Computed properties of Pb2Si4C3Ge3 (Cm)

Pb2Si4C3Ge3 was built from Sn2Si4C3Ge3 (Cm; itself made from SiGe by substitution) by replacing Sn by Pb.

VASP relaxed the cell in PBEsol, with PBE PAW potentials (C, Si, Ge_d, Pb_d), a 520 eV cutoff, Gaussian smearing of 0.1 eV. A copy was also relaxed with the machine-learned potential PET-OMat-S.

Computing times, on virtual CPUs of a shared server
Method | k-points | One run
PBEsol (VASP) | 10×5×10 | not given
r2SCAN (GPAW) | 10×5×10 | 29 min on 8 CPUs
PET-OMat-S | n/a | under 1 s on 1 CPU
One run is the wall time to compute the 12-atom cell from scratch, at fixed geometry with those k-points, plus any analysis of its bands, orbitals and charges, which differs between methods.

An atom moved by 1.3 Å as the cell relaxed, so its bonds may not be those that it was built with. The cell's proportions changed by 29% as it relaxed. A machine-learned potential finds that this structure, once disturbed, distorts and gains at least 65 meV per atom. The density of states is a broadened average over interpolated bands, and can be 20% or more from the value at the Fermi level itself. The formation energy's elemental references include diamond-cubic C.

The crystal is monoclinic (Cm). Its primitive cell in extended XYZ format, in Å:
12
Lattice="0 3.1643 0 -2.76 0 8.1153 8.1679 -1.5821 -1.144" pbc="T T T"
C 0.519 0 2.222
C 2.496 1.582 0.48
C 2.866 1.582 3.598
Si -0.148 0 0.436
Si -1.075 0 3.285
Si 1.656 1.582 2.165
Si 3.715 0 4.109
Ge -0.772 0 7.478
Ge 3.553 0 6.673
Ge 6.325 0 4.019
Pb 4.718 0 1.023
Pb 1.117 1.582 5.455

At 0 K, PET-OMat-S finds it unstable against strain. In PBEsol it is unstable against its elements.

Method | Formation energy (eV/atom) | Volume per atom (Å³) | Density of states within 0.4 eV of E_F (states/eV per atom)
PBEsol | 0.403 | 16.65 | 0.29
PET-OMat-S | 0.428 | 17.30 | n/a

It has no band gap in PBEsol.